Relaxed structures: Mg3Ni2Ga

One point defect at a time was put into Mg3Ni2Ga: Mg-on-Ni antisite; Ga vacancy; C interstitial. The perfect cell has 24 atoms. Its lattice was held, and the atoms relaxed.

Mg3Ni2Ga (Fd-3m), relaxed in r2SCAN:
{"group": "Fd-3m", "origin": 2, "cell": {"a": 11.414}, "sites": [["Ga", "16c", 0, 0, 0], ["Mg", "48f", 0.0707, 0.375, 0.875], ["Ni", "32e", 0.0443, 0.0443, 0.2057]]}

Mg3Ni2Ga (Fd-3m), relaxed in PBEsol:
{"group": "Fd-3m", "origin": 2, "cell": {"a": 11.383}, "sites": [["Ga", "16c", 0, 0, 0], ["Mg", "48f", 0.0708, 0.375, 0.875], ["Ni", "32e", 0.0441, 0.0441, 0.2059]]}

A neutral Mg-on-Ni antisite in Mg3Ni2Ga (Fd-3m), 24-atom cell, relaxed in r2SCAN:
{"group": "R3m", "cell": {"a": 8.071, "c": 19.769}, "sites": [["Ga", "3a", 0, 0, 0.3727], ["Ga", "9b", 0.1756, 0.3511, 0.2121], ["Mg", "3a", 0, 0, 0.1718], ["Mg", "9b", 0.0615, 0.5308, 0.7285], ["Mg", "9b", 0.0822, 0.5411, 0.4811], ["Mg", "9b", 0.2034, 0.4068, 0.3521], ["Mg", "9b", 0.2043, 0.4086, 0.602], ["Ni", "3a", 0, 0, 0.5852], ["Ni", "9b", 0.1078, 0.2156, 0.4716], ["Ni", "9b", 0.2201, 0.1101, 0.276]]}

A neutral Mg-on-Ni antisite in Mg3Ni2Ga (Fd-3m), 24-atom cell, relaxed in PBEsol:
{"group": "R3m", "cell": {"a": 8.049, "c": 19.716}, "sites": [["Ga", "3a", 0, 0, 0.3727], ["Ga", "9b", 0.1756, 0.3511, 0.212], ["Mg", "3a", 0, 0, 0.1713], ["Mg", "9b", 0.0612, 0.5306, 0.7286], ["Mg", "9b", 0.0823, 0.5412, 0.4812], ["Mg", "9b", 0.2034, 0.4068, 0.3521], ["Mg", "9b", 0.2043, 0.4085, 0.602], ["Ni", "3a", 0, 0, 0.5857], ["Ni", "9b", 0.1081, 0.2163, 0.4715], ["Ni", "9b", 0.2205, 0.1103, 0.2759]]}

A neutral Ga vacancy in Mg3Ni2Ga (Fd-3m), 24-atom cell, relaxed in r2SCAN:
{"group": "R-3m", "cell": {"a": 8.071, "c": 19.769}, "sites": [["Ga", "9d", 0, 0.5, 0.5], ["Mg", "18h", 0.0625, 0.5312, 0.3572], ["Mg", "18h", 0.0715, 0.5358, 0.1067], ["Ni", "6c", 0, 0, 0.2062], ["Ni", "18h", 0.1057, 0.2115, 0.0988]]}

A neutral Ga vacancy in Mg3Ni2Ga (Fd-3m), 24-atom cell, relaxed in PBEsol:
{"group": "R-3m", "cell": {"a": 8.049, "c": 19.716}, "sites": [["Ga", "9d", 0, 0.5, 0.5], ["Mg", "18h", 0.061, 0.5305, 0.3572], ["Mg", "18h", 0.0716, 0.5358, 0.1066], ["Ni", "6c", 0, 0, 0.2065], ["Ni", "18h", 0.1061, 0.2122, 0.0987]]}

A neutral C interstitial in Mg3Ni2Ga (Fd-3m), 24-atom cell, relaxed in r2SCAN:
{"group": "F-43m", "cell": {"a": 11.414}, "sites": [["C", "4d", 0.25, 0.25, 0.75], ["Ga", "16e", 0.1257, 0.1257, 0.3743], ["Mg", "24f", 0, 0, 0.1964], ["Mg", "24g", 0.0571, 0.25, 0.75], ["Ni", "16e", 0.0781, 0.0781, 0.5781], ["Ni", "16e", 0.1675, 0.1675, 0.1675]]}

A neutral C interstitial in Mg3Ni2Ga (Fd-3m), 24-atom cell, relaxed in PBEsol:
{"group": "F-43m", "cell": {"a": 11.383}, "sites": [["C", "4d", 0.25, 0.25, 0.75], ["Ga", "16e", 0.1257, 0.1257, 0.3743], ["Mg", "24f", 0, 0, 0.1965], ["Mg", "24g", 0.0565, 0.25, 0.75], ["Ni", "16e", 0.0783, 0.0783, 0.5783], ["Ni", "16e", 0.1674, 0.1674, 0.1674]]}
